Relaxed structures: BiSbSTe2

In a sheet of BiSbSTe2, every Bi atom was replaced by Sc, Ga, As or In. Each began in the structure of BiSbSTe2, and the atoms and the in-plane lattice relaxed within its symmetry.

A sheet of BiSbSTe2, unstable to distortion according to a learned potential, relaxed in LDA (GPAW):
5
Lattice="4.1228 0 0 -2.0614 3.5704 0 0 0 20.2366" pbc="T T F"
Te 0 2.38 6.546
Bi 2.061 1.19 8.361
Te 0 0 10.478
Sb 0 2.38 12.464
S 2.061 1.19 13.68

A sheet of ScSbSTe2, unstable to distortion according to a learned potential, relaxed in LDA (GPAW):
5
Lattice="3.9947 0 0 -1.9973 3.4595 0 0 0 19.8606" pbc="T T F"
Te 0 2.306 6.679
Sc 1.997 1.153 8.214
Te 0 0 10.075
Sb 0 2.306 12.158
S 1.997 1.153 13.441

A sheet of GaSbSTe2, unstable to distortion according to a learned potential, relaxed in LDA (GPAW):
5
Lattice="3.9721 0 0 -1.9861 3.44 0 0 0 19.6885" pbc="T T F"
Te 0 2.293 6.742
Ga 1.986 1.147 8.12
Te 0 0 9.947
Sb 0 2.293 11.99
S 1.986 1.147 13.316

A sheet of AsSbSTe2, relaxed in LDA (GPAW):
5
Lattice="3.955 0 0 -1.9775 3.4252 0 0 0 19.6334" pbc="T T F"
Te 0 2.283 6.524
As 1.978 1.142 8.119
Te 0 0 9.949
Sb 0 2.283 12.015
S 1.978 1.142 13.362

A sheet of InSbSTe2, unstable to distortion according to a learned potential, relaxed in LDA (GPAW):
5
Lattice="4.0935 0 0 -2.0468 3.5451 0 0 0 19.9363" pbc="T T F"
Te 0 2.363 6.732
In 2.047 1.182 8.241
Te 0 0 10.187
Sb 0 2.363 12.183
S 2.047 1.182 13.425

A sheet of InSbSTe2, held on the lattice of BiSbSTe2, relaxed in LDA (GPAW):
5
Lattice="4.1227 0 0 -2.0614 3.5704 0 0 0 20.2366" pbc="T T F"
Te 0 2.38 6.91
In 2.061 1.19 8.404
Te 0 0 10.343
Sb 0 2.38 12.325
S 2.061 1.19 13.547
